Relaxed structures: Sn4GeSe10

A uniaxial stress strained Sn4GeSe10 along [1-100]. Positive strain is tensile. The atoms and the rest of the lattice relaxed, so that the only stress is the imposed one.

Sn4GeSe10 (P-3m1), -1.2% uniaxial strain along [1-100], relaxed in PBE+D3(BJ) (GPAW):
{"group": "C2/m", "cell": {"a": 6.491, "b": 3.804, "c": 29.989, "beta": 90.09}, "sites": [["Ge", "2a", 0, 0, 0], ["Se", "4i", 0.1647, 0.5, 0.8592], ["Se", "4i", 0.1662, 0.5, 0.6555], ["Se", "4i", 0.1664, 0.5, 0.452], ["Se", "4i", 0.1676, 0.5, 0.2483], ["Se", "4i", 0.1678, 0.5, 0.0487], ["Sn", "4i", 0.0001, 0, 0.3983], ["Sn", "4i", 0.0014, 0, 0.1945]]}

Sn4GeSe10 (P-3m1), +1.2% uniaxial strain along [1-100], relaxed in PBE+D3(BJ) (GPAW):
{"group": "C2/m", "cell": {"a": 6.649, "b": 3.785, "c": 29.656, "beta": 90.01}, "sites": [["Ge", "2a", 0, 0, 0], ["Se", "4i", 0.1658, 0.5, 0.9511], ["Se", "4i", 0.1662, 0.5, 0.7522], ["Se", "4i", 0.1672, 0.5, 0.3442], ["Se", "4i", 0.1672, 0.5, 0.548], ["Se", "4i", 0.1685, 0.5, 0.1399], ["Sn", "4i", 0, 0, 0.6019], ["Sn", "4i", 0.001, 0, 0.1939]]}

Sn4GeSe10 (P-3m1), +2.4% uniaxial strain along [1-100], relaxed in PBE+D3(BJ) (GPAW):
{"group": "C2/m", "cell": {"a": 6.728, "b": 3.779, "c": 29.447, "beta": 90.08}, "sites": [["Ge", "2a", 0, 0, 0], ["Se", "4i", 0.1645, 0.5, 0.7523], ["Se", "4i", 0.1648, 0.5, 0.951], ["Se", "4i", 0.1671, 0.5, 0.5478], ["Se", "4i", 0.1674, 0.5, 0.344], ["Se", "4i", 0.1709, 0.5, 0.1394], ["Sn", "4i", 0.0001, 0, 0.398], ["Sn", "4i", 0.0029, 0, 0.1935]]}

Sn4GeSe10 (P-3m1), +2.4% uniaxial strain along [1-100], other dimensions held, relaxed in PBE+D3(BJ) (GPAW):
{"group": "C2/m", "cell": {"a": 6.728, "b": 3.793, "c": 29.821, "beta": 90.0}, "sites": [["Ge", "2a", 0, 0, 0], ["Se", "4i", 0.1648, 0.5, 0.753], ["Se", "4i", 0.1649, 0.5, 0.9515], ["Se", "4i", 0.1672, 0.5, 0.5485], ["Se", "4i", 0.1676, 0.5, 0.3447], ["Se", "4i", 0.1706, 0.5, 0.14], ["Sn", "4i", 0.0002, 0, 0.3981], ["Sn", "4i", 0.0027, 0, 0.1936]]}
